Crystal record: Pd8Si3Ge (I4mm)

Pd8Si3Ge was modelled from Pd2Si (P4/nmm) by replacing 25% of the Si by Ge in an ordered pattern.

r2SCAN: meta-GGA DFT, gave the structure
HSE06: hybrid DFT, relaxed for itself
PBEsol: plane-wave DFT, relaxed for itself
PET-OMat-S: machine-learned potential, relaxed for itself

Computing times, on virtual CPUs of a shared AMD EPYC server
Method | k-points | One run
r2SCAN | 7×7×7 | 1.9 min on 1 CPU
PBEsol | 7×7×7 | 84 s on 1 CPU
r2SCAN+SOC | 7×7×7 | 3.1 min on 2 CPUs
HSE06 | 7×7×7 | 1.9 min on 12 CPUs
HISS | 7×7×7 | 98 s on 12 CPUs
PET-OMat-S | n/a | under 1 s on 1 CPU
One run is the wall time to compute the 12-atom cell from scratch, at fixed geometry with those k-points, plus any analysis of its bands, orbitals and charges, which differs between methods.

HSE06 tends to make a metal's bands too wide and its moments too large, so a GGA is often nearer to measurement. The density of states is a broadened average over interpolated bands, and can be 20% or more from the value at the Fermi level itself.

Formation energy (eV/atom): r2SCAN gives −0.588, HSE06 gives −0.763, PBEsol gives −0.644, PET-OMat-S gives −0.588
Volume per atom (Å³): r2SCAN gives 14.82, HSE06 gives 14.70, PBEsol gives 14.53, PET-OMat-S gives 15.13
Bulk modulus (GPa): PBEsol gives 185, PET-OMat-S gives 157
Density of states within 0.4 eV of E_F (states/eV per atom): r2SCAN gives 0.17, HSE06 gives 0.13, PBEsol gives 0.19
Shear modulus (GPa): PBEsol gives 55, PET-OMat-S gives 37
Debye temperature from elasticity (K): PBEsol gives 330, PET-OMat-S gives 274

It has no band gap in r2SCAN. It has none in HSE06 or HISS either.

At 0 K, r2SCAN finds no imaginary vibration at the zone centre.

The crystal is tetragonal, I4mm (No. 107), with a = 5.329 Å, c = 12.527 Å. Its sites are Ge 2a (0, 0, 0.1200); Si 2a (0, 0, 0.6246), 4b (0, 1/2, 0.3769); Pd 8c (0.251, 0.251, 0.2522), 2a (0, 0, 0.9308), 2a (0, 0, 0.4391), 4b (0, 1/2, 0.0615).